Relaxed structures: HoAs

In HoAs, every Ho atom was replaced by Sc, Y, Er or Lu. Each began in the structure of HoAs, and the atoms and the lattice relaxed within its symmetry.

HoAs (Fm-3m), spin-polarized, relaxed in PBE (VASP):
{"group": "Fm-3m", "cell": {"a": 5.83}, "sites": [["As", "4a", 0, 0, 0], ["Ho", "4b", 0, 0, 0.5]]}

ErAs (Fm-3m), spin-polarized, relaxed in PBE (VASP):
{"group": "Fm-3m", "cell": {"a": 5.83}, "sites": [["As", "4a", 0, 0, 0], ["Er", "4b", 0, 0, 0.5]]}

ScAs (Fm-3m), held on the lattice of HoAs, relaxed in PBE (VASP):
{"group": "Fm-3m", "cell": {"a": 5.83}, "sites": [["As", "4a", 0, 0, 0], ["Sc", "4b", 0, 0, 0.5]]}
